Computed properties of Ta3VCu2 (Amm2)

This crystal was modelled from V2Cu (Fmmm) by replacing 75% of the V by Ta in an ordered pattern.

r2SCAN: meta-GGA DFT (VASP), gave the structure
PBEsol: plane-wave DFT (Quantum ESPRESSO), relaxed for itself
PET-OMAD-S: machine-learned potential, relaxed for itself
BEEF-vdW: plane-wave DFT (VASP), relaxed for itself

Computing times, on virtual CPUs of a shared Intel Xeon server
Method | k-points | One run
r2SCAN (VASP) | 11×9×9 | not given
PBEsol (Quantum ESPRESSO) | 11×9×9 | 3.5 min on 8 CPUs
BEEF-vdW (VASP) | 11×9×9 | not given
PET-OMAD-S | n/a | under 1 s on 1 CPU
One run is the wall time to compute the 6-atom cell from scratch, at fixed geometry with those k-points, plus any analysis of its bands, orbitals and charges, which differs between methods.

BEEF-vdW is a GGA with nonlocal correlation for dispersion forces, fitted with surface chemistry in mind. The density of states is a broadened average over interpolated bands, and can be 20% or more from the value at the Fermi level itself.

Formation energy (eV/atom): r2SCAN gives 0.087, PBEsol gives 0.073, PET-OMAD-S gives 0.091, BEEF-vdW gives 0.096
Volume per atom (Å³): r2SCAN gives 15.24, PBEsol gives 14.87, PET-OMAD-S gives 14.88, BEEF-vdW gives 15.68
Bulk modulus (GPa): PET-OMAD-S gives 176
Density of states within 0.4 eV of E_F (states/eV per atom): r2SCAN gives 0.78, PBEsol gives 0.80, BEEF-vdW gives 0.86

It has no band gap in r2SCAN, and the states at the Fermi level are mainly Ta d and V d.

At 0 K, PET-OMAD-S finds no imaginary vibration in a supercell of 48 atoms. In r2SCAN it is unstable against its elements.

Orthorhombic, Amm2 (No. 38), with a = 3.494 Å, b = 4.160 Å, c = 12.582 Å
Ta 2b (1/2, 0, 0.8395), 2a (0, 0, 0.3355), 2a (0, 0, 0.6585)
V 2b (1/2, 0, 0.1620)
Cu 2a (0, 0, 0.0043), 2b (1/2, 0, 0.5002)